Relaxed structures: TiNbNi2Si4

One point defect at a time was put into TiNbNi2Si4: Si vacancy (site 2 of 3); Ni vacancy; Nb vacancy. The perfect cell has 32 atoms. Its lattice was held, and the atoms relaxed.

TiNbNi2Si4 (P4mm), relaxed in r2SCAN+rVV10:
{"group": "P4mm", "cell": {"a": 3.554, "c": 8.486}, "sites": [["Nb", "1b", 0.5, 0.5, 0.5336], ["Ni", "2c", 0, 0.5, 0.2594], ["Si", "1a", 0, 0, 0.4307], ["Si", "1b", 0.5, 0.5, 0.0889], ["Si", "2c", 0, 0.5, 0.7694], ["Ti", "1a", 0, 0, 0.9997]]}

A neutral Si vacancy (site 2 of 3) in TiNbNi2Si4 (P4mm), 32-atom cell, relaxed in r2SCAN:
{"group": "I4mm", "cell": {"a": 7.12, "c": 17.032}, "sites": [["Nb", "2a", 0, 0, 0.4829], ["Nb", "2a", 0, 0, 0.9847], ["Nb", "4b", 0, 0.5, 0.4843], ["Ni", "8d", 0, 0.2432, 0.6227], ["Ni", "8d", 0, 0.2505, 0.1197], ["Si", "2a", 0, 0, 0.2054], ["Si", "4b", 0, 0.5, 0.2025], ["Si", "8c", 0.2482, 0.2482, 0.5353], ["Si", "8d", 0, 0.2478, 0.865], ["Si", "8d", 0, 0.2505, 0.3648], ["Ti", "8c", 0.2499, 0.2499, 0.2491]]}

A neutral Si vacancy (site 2 of 3) in TiNbNi2Si4 (P4mm), 32-atom cell, relaxed in PBEsol:
{"group": "I4mm", "cell": {"a": 7.102, "c": 16.854}, "sites": [["Nb", "2a", 0, 0, 0.4832], ["Nb", "2a", 0, 0, 0.9855], ["Nb", "4b", 0, 0.5, 0.4847], ["Ni", "8d", 0, 0.2433, 0.6227], ["Ni", "8d", 0, 0.2504, 0.12], ["Si", "2a", 0, 0, 0.2078], ["Si", "4b", 0, 0.5, 0.205], ["Si", "8c", 0.2483, 0.2483, 0.5339], ["Si", "8d", 0, 0.2479, 0.8649], ["Si", "8d", 0, 0.2507, 0.3644], ["Ti", "8c", 0.2489, 0.2489, 0.7482]]}

A neutral Si vacancy (site 2 of 3) in TiNbNi2Si4 (P4mm), 32-atom cell, relaxed in r2SCAN+rVV10:
{"group": "I4mm", "cell": {"a": 7.108, "c": 16.972}, "sites": [["Nb", "2a", 0, 0, 0.483], ["Nb", "2a", 0, 0, 0.985], ["Nb", "4b", 0, 0.5, 0.4844], ["Ni", "8d", 0, 0.243, 0.6229], ["Ni", "8d", 0, 0.2505, 0.1197], ["Si", "2a", 0, 0, 0.2059], ["Si", "4b", 0, 0.5, 0.203], ["Si", "8c", 0.2481, 0.2481, 0.5351], ["Si", "8d", 0, 0.2477, 0.8648], ["Si", "8d", 0, 0.2506, 0.3646], ["Ti", "8c", 0.2496, 0.2496, 0.7487]]}

A neutral Ni vacancy in TiNbNi2Si4 (P4mm), 32-atom cell, spin-polarized, relaxed in r2SCAN:
{"group": "Imm2", "cell": {"a": 7.12, "b": 7.12, "c": 17.032}, "sites": [["Nb", "4c", 0.2446, 0, 0.2353], ["Nb", "4c", 0.2476, 0.5, 0.2332], ["Ni", "2a", 0, 0, 0.3726], ["Ni", "2a", 0, 0, 0.8689], ["Ni", "2b", 0, 0.5, 0.87], ["Ni", "8e", 0.2445, 0.256, 0.8699], ["Si", "2a", 0, 0, 0.116], ["Si", "2a", 0, 0, 0.6163], ["Si", "2b", 0, 0.5, 0.1143], ["Si", "2b", 0, 0.5, 0.6176], ["Si", "4c", 0.2301, 0.5, 0.4444], ["Si", "4c", 0.248, 0.5, 0.9562], ["Si", "4d", 0, 0.2516, 0.7828], ["Si", "4d", 0, 0.2639, 0.293], ["Si", "8e", 0.2488, 0.2484, 0.1158], ["Ti", "4d", 0, 0.2428, 0.9988], ["Ti", "4d", 0, 0.253, 0.5015]]}

A neutral Ni vacancy in TiNbNi2Si4 (P4mm), 32-atom cell, spin-polarized, relaxed in PBEsol:
{"group": "Imm2", "cell": {"a": 7.102, "b": 7.102, "c": 16.854}, "sites": [["Nb", "4c", 0.244, 0, 0.236], ["Nb", "4c", 0.2468, 0.5, 0.2335], ["Ni", "2a", 0, 0, 0.3732], ["Ni", "2a", 0, 0, 0.8682], ["Ni", "2b", 0, 0.5, 0.8702], ["Ni", "8e", 0.244, 0.2568, 0.87], ["Si", "2a", 0, 0, 0.1157], ["Si", "2a", 0, 0, 0.616], ["Si", "2b", 0, 0.5, 0.1138], ["Si", "2b", 0, 0.5, 0.6177], ["Si", "4c", 0.2301, 0.5, 0.4455], ["Si", "4c", 0.2486, 0.5, 0.9584], ["Si", "4d", 0, 0.2511, 0.7813], ["Si", "4d", 0, 0.2642, 0.2924], ["Si", "8e", 0.2487, 0.2484, 0.1156], ["Ti", "4d", 0, 0.2419, 0.9977], ["Ti", "4d", 0, 0.2535, 0.5012]]}

A neutral Ni vacancy in TiNbNi2Si4 (P4mm), 32-atom cell, spin-polarized, relaxed in r2SCAN+rVV10:
{"group": "Imm2", "cell": {"a": 7.108, "b": 7.108, "c": 16.972}, "sites": [["Nb", "4c", 0.2444, 0, 0.2355], ["Nb", "4c", 0.2476, 0.5, 0.2334], ["Ni", "2a", 0, 0, 0.3728], ["Ni", "2a", 0, 0, 0.8688], ["Ni", "2b", 0, 0.5, 0.87], ["Ni", "8e", 0.2443, 0.2563, 0.87], ["Si", "2a", 0, 0, 0.1159], ["Si", "2a", 0, 0, 0.6162], ["Si", "2b", 0, 0.5, 0.1142], ["Si", "2b", 0, 0.5, 0.6175], ["Si", "4c", 0.2299, 0.5, 0.4445], ["Si", "4c", 0.2479, 0.5, 0.9568], ["Si", "4d", 0, 0.2517, 0.7825], ["Si", "4d", 0, 0.2642, 0.2931], ["Si", "8e", 0.2488, 0.2484, 0.1157], ["Ti", "4d", 0, 0.2425, 0.9985], ["Ti", "4d", 0, 0.253, 0.5012]]}

A neutral Nb vacancy in TiNbNi2Si4 (P4mm), 32-atom cell, relaxed in r2SCAN:
{"group": "I4mm", "cell": {"a": 7.12, "c": 17.032}, "sites": [["Nb", "2a", 0, 0, 0.9841], ["Nb", "4b", 0, 0.5, 0.4844], ["Ni", "8d", 0, 0.2502, 0.1183], ["Ni", "8d", 0, 0.252, 0.6198], ["Si", "2a", 0, 0, 0.2028], ["Si", "2a", 0, 0, 0.7045], ["Si", "4b", 0, 0.5, 0.2053], ["Si", "8c", 0.2428, 0.2428, 0.5317], ["Si", "8d", 0, 0.2491, 0.3694], ["Si", "8d", 0, 0.2501, 0.8657], ["Ti", "8c", 0.2476, 0.2476, 0.2514]]}

A neutral Nb vacancy in TiNbNi2Si4 (P4mm), 32-atom cell, relaxed in PBEsol:
{"group": "I4mm", "cell": {"a": 7.102, "c": 16.854}, "sites": [["Nb", "2a", 0, 0, 0.9848], ["Nb", "4b", 0, 0.5, 0.4848], ["Ni", "8d", 0, 0.2504, 0.1181], ["Ni", "8d", 0, 0.252, 0.6201], ["Si", "2a", 0, 0, 0.2043], ["Si", "2a", 0, 0, 0.7066], ["Si", "4b", 0, 0.5, 0.2073], ["Si", "8c", 0.2415, 0.2415, 0.5299], ["Si", "8d", 0, 0.2486, 0.3696], ["Si", "8d", 0, 0.2501, 0.8655], ["Ti", "8c", 0.2474, 0.2474, 0.2508]]}

A neutral Nb vacancy in TiNbNi2Si4 (P4mm), 32-atom cell, relaxed in r2SCAN+rVV10:
{"group": "I4mm", "cell": {"a": 7.108, "c": 16.972}, "sites": [["Nb", "2a", 0, 0, 0.9844], ["Nb", "4b", 0, 0.5, 0.4846], ["Ni", "8d", 0, 0.2503, 0.1182], ["Ni", "8d", 0, 0.2519, 0.62], ["Si", "2a", 0, 0, 0.2031], ["Si", "2a", 0, 0, 0.705], ["Si", "4b", 0, 0.5, 0.2057], ["Si", "8c", 0.2423, 0.2423, 0.5313], ["Si", "8d", 0, 0.2488, 0.3695], ["Si", "8d", 0, 0.2501, 0.8656], ["Ti", "8c", 0.2475, 0.2475, 0.2511]]}
